Relaxed structures: Ti2CoPtSi2

Films of Ti2CoPtSi2 with (010) faces were cut to different thicknesses. Each has the bulk's composition, and bare surfaces. Indices refer to the conventional cell of the ordered crystal (P21/m). The in-plane lattice was held at the bulk's, and all atoms relaxed.

The (010) surface of Ti2CoPtSi2 (P21/m), 3.7 Å film, relaxed in PBEsol (VASP):
12
Lattice="7.0906 0 0 -0.0915 6.185 0 0 0 14.8563" pbc="T T F"
Si 3.908 1.897 6.228
Si 6.571 5.001 6.335
Pt 3.997 4.403 6.36
Co 6.269 1.321 6.537
Ti 1.871 6.036 6.848
Ti 1.375 3.083 6.914
Ti 5.624 3.102 7.942
Ti 5.128 0.149 8.008
Co 0.731 4.864 8.32
Si 0.428 1.184 8.521
Pt 3.002 1.782 8.496
Si 3.091 4.288 8.628

The (010) surface of Ti2CoPtSi2 (P21/m), 5.6 Å film, relaxed in PBEsol (VASP):
18
Lattice="7.0906 0 0 -0.0915 6.185 0 0 0 16.7126" pbc="T T F"
Si 4.08 2.003 6.252
Si 6.641 5.095 6.336
Pt 4.298 4.412 6.388
Co 6.233 1.144 6.544
Ti 1.132 2.948 6.725
Ti 2.077 5.985 6.683
Ti 5.052 0.117 8.356
Si 0.482 1.002 8.356
Pt 2.914 1.729 8.356
Ti 5.749 3.066 8.356
Si 2.933 4.189 8.356
Co 0.626 4.723 8.356
Ti 1.132 2.948 9.987
Ti 2.077 5.985 10.03
Co 6.233 1.144 10.169
Pt 4.298 4.412 10.325
Si 6.641 5.095 10.376
Si 4.08 2.003 10.461

The (010) surface of Ti2CoPtSi2 (P21/m), 7.4 Å film, relaxed in PBEsol (VASP):
24
Lattice="7.0906 0 0 -0.0915 6.185 0 0 0 18.5689" pbc="T T F"
Si 4.777 1.89 6.241
Si 6.263 4.844 6.209
Pt 3.992 4.08 6.531
Ti 1.843 6.127 6.597
Co 6.643 0.854 6.67
Ti 1.014 3.062 6.749
Pt 3.021 1.876 8.114
Co 0.465 5.081 8.131
Ti 4.911 6.151 8.248
Si 2.668 4.436 8.407
Si 0.63 1.213 8.514
Ti 5.816 3.025 8.493
Ti 1.183 3.16 10.076
Si 6.369 4.972 10.055
Si 4.331 1.749 10.162
Ti 2.088 0.034 10.321
Co 6.534 1.104 10.438
Pt 3.978 4.309 10.455
Ti 5.985 3.123 11.82
Co 0.356 5.331 11.899
Ti 5.156 0.058 11.972
Pt 3.007 2.105 12.038
Si 2.222 4.295 12.328
Si 0.736 1.341 12.36
